Crystal record: Ca2TaSnO6 (R3)

This crystal was built from Ca2TaPbO6 (R3) by replacing Pb by Sn.

Method
The geometry is from PBEsol (our DFT code, 420 eV cutoff) under symmetry constraints. Values from the machine-learned potential MACE-MPA-0 follow a separate relaxation.

Computing times, on virtual CPUs of a shared AMD EPYC server
Method | k-points | One run
PBEsol (our DFT code) | 7×7×7 | 65 s on 1 CPU
MS-PBEl (VASP) | 7×7×7 | not given
r2SCAN (VASP) | 7×7×7 | not given
HSE06 (our DFT code) | 7×7×7 | 58 s on 6 CPUs
MACE-MPA-0 | n/a | under 1 s on 1 CPU
One run is the wall time to compute the 10-atom cell from scratch, at fixed geometry with those k-points, plus any analysis of its bands, orbitals and charges, which differs between methods.

A machine-learned potential finds that this structure, once disturbed, distorts and gains at least 45 meV per atom. The density of states is a broadened average over interpolated bands, and can be 20% or more from the value at the Fermi level itself.

Structure
Trigonal, R3 (No. 146, hexagonal axes), with a = 5.637 Å, c = 14.417 Å
O 9b (0.3424, 0.0655, 0.1088), 9b (0.2946, 0.3698, 0.2829)
Ca 3a (0, 0, 0.9922), 3a (0, 0, 0.4884)
Ta 3a (0, 0, 0.7089)
Sn 3a (0, 0, 0.2158)

Properties
Property | PBEsol | MACE-MPA-0
Formation energy (eV/atom) | −2.633 | −2.745
Volume per atom (Å³) | 13.22 | 14.17
Bulk modulus (GPa) | n/a | 95
Density of states at E_F (states/eV per atom) | 0.29 | n/a

It has no band gap in PBEsol, and the states at the Fermi level are mainly Sn s and O p. It has none in HSE06 either.

Stability
At 0 K, MACE-MPA-0 finds it unstable, with imaginary vibration in a supercell of 80 atoms (down to 240i cm⁻¹).